Relaxed structures: Mg6MnGa2

Films of Mg6MnGa2 with (10-10) faces were cut to different thicknesses. Each has the bulk's composition, and bare surfaces. Indices refer to the conventional cell of the ordered crystal (P-62m). The in-plane lattice was held at the bulk's, and all atoms relaxed.

Mg6MnGa2 (P-62m), spin-polarized, not the ground state, relaxed in PBEsol:
{"group": "P-62m", "cell": {"a": 8.033, "c": 3.056}, "sites": [["Ga", "2d", "1/3", "2/3", 0.5], ["Mg", "3f", 0, 0.3648, 0], ["Mg", "3g", 0, 0.7135, 0.5], ["Mn", "1a", 0, 0, 0]]}

The (10-10) surface of Mg6MnGa2 (P-62m), 6.9 Å film, spin-polarized, not the ground state, relaxed in r2SCAN:
9
Lattice="8.0817 0 0 0 3.1372 0 0 0 18.0809" pbc="T T F"
Mg 5.633 0 6.486
Ga 8.054 1.569 6.685
Mg 2.791 1.569 6.874
Mg 1.037 0 9.04
Mn 4.01 0 9.04
Mg 6.448 1.569 9.04
Mg 2.791 1.569 11.207
Ga 8.054 1.569 11.396
Mg 5.633 0 11.595

The (10-10) surface of Mg6MnGa2 (P-62m), 6.9 Å film, spin-polarized, not the ground state, relaxed in PBEsol:
9
Lattice="8.0332 0 0 0 3.056 0 0 0 18.0809" pbc="T T F"
Mg 5.572 0 6.512
Ga 8.008 1.528 6.687
Mg 2.807 1.528 6.962
Mg 1.058 0 9.04
Mn 3.992 0 9.04
Mg 6.359 1.528 9.04
Mg 2.807 1.528 11.119
Ga 8.008 1.528 11.394
Mg 5.572 0 11.569

The (10-10) surface of Mg6MnGa2 (P-62m), 13.9 Å film, spin-polarized, not the ground state, relaxed in r2SCAN:
18
Lattice="8.0817 0 0 0 3.1372 0 0 0 25.0187" pbc="T T F"
Mg 5.655 0 6.472
Ga 8.06 1.569 6.714
Mg 2.805 1.569 6.768
Mn 4.013 0 8.892
Mg 1.059 0 8.991
Mg 6.417 1.569 9.083
Mg 2.856 1.569 11.023
Ga 8.077 1.569 11.38
Mg 5.508 0 11.61
Mg 1.467 0 13.409
Ga 4.036 1.569 13.639
Mg 6.897 1.569 13.995
Mg 2.376 1.569 15.936
Mg 5.1 0 16.028
Mn 8.054 0 16.126
Ga 4.019 1.569 18.304
Mg 6.846 1.569 18.25
Mg 1.614 0 18.546

The (10-10) surface of Mg6MnGa2 (P-62m), 13.9 Å film, spin-polarized, not the ground state, relaxed in PBEsol:
18
Lattice="8.0332 0 0 0 3.056 0 0 0 25.0187" pbc="T T F"
Mg 5.581 0 6.518
Ga 8.004 1.528 6.717
Mg 2.798 1.528 6.875
Mn 3.995 0 8.911
Mg 1.074 0 9.003
Mg 6.333 1.528 9.086
Mg 2.878 1.528 10.979
Ga 0.003 1.528 11.378
Mg 5.484 0 11.601
Mg 1.467 0 13.417
Ga 4.02 1.528 13.64
Mg 6.894 1.528 14.04
Mg 2.316 1.528 15.932
Mg 5.091 0 16.016
Mn 8.011 0 16.107
Mg 6.815 1.528 18.143
Ga 3.987 1.528 18.301
Mg 1.564 0 18.5

The (10-10) surface of Mg6MnGa2 (P-62m), 20.8 Å film, spin-polarized, not the ground state, relaxed in r2SCAN:
27
Lattice="8.0817 0 0 0 3.1372 0 0 0 31.9564" pbc="T T F"
Mg 5.657 0 6.437
Mg 2.813 1.569 6.74
Ga 8.061 1.569 6.671
Mn 4.015 0 8.873
Mg 1.064 0 8.951
Mg 6.425 1.569 9.043
Mg 2.848 1.569 11.003
Ga 0.002 1.569 11.334
Mg 5.506 0 11.561
Mg 1.484 0 13.395
Ga 4.03 1.569 13.635
Mg 6.881 1.569 13.912
Mg 5.105 0 15.978
Mn 8.081 0 15.978
Mg 2.385 1.569 15.978
Mg 6.881 1.569 18.044
Ga 4.03 1.569 18.322
Mg 1.484 0 18.561
Mg 5.506 0 20.395
Ga 0.002 1.569 20.623
Mg 2.848 1.569 20.953
Mg 6.425 1.569 22.914
Mg 1.064 0 23.005
Mn 4.015 0 23.083
Mg 2.813 1.569 25.217
Ga 8.061 1.569 25.286
Mg 5.657 0 25.519

The (10-10) surface of Mg6MnGa2 (P-62m), 20.8 Å film, spin-polarized, not the ground state, relaxed in PBEsol:
27
Lattice="8.0332 0 0 0 3.056 0 0 0 31.9564" pbc="T T F"
Mg 5.583 0 6.493
Ga 8.006 1.528 6.682
Mg 2.807 1.528 6.865
Mn 3.996 0 8.904
Mg 1.074 0 8.971
Mg 6.337 1.528 9.054
Mg 2.864 1.528 10.967
Ga 0.009 1.528 11.338
Mg 5.479 0 11.564
Mg 1.463 0 13.422
Ga 4.009 1.528 13.637
Mg 6.886 1.528 13.979
Mn 0.001 0 15.978
Mg 5.1 0 15.978
Mg 2.304 1.528 15.978
Mg 6.886 1.528 17.977
Ga 4.009 1.528 18.32
Mg 1.463 0 18.535
Mg 5.479 0 20.393
Ga 0.009 1.528 20.619
Mg 2.864 1.528 20.989
Mg 6.337 1.528 22.902
Mg 1.074 0 22.985
Mn 3.996 0 23.053
Mg 2.807 1.528 25.092
Ga 8.006 1.528 25.274
Mg 5.583 0 25.463
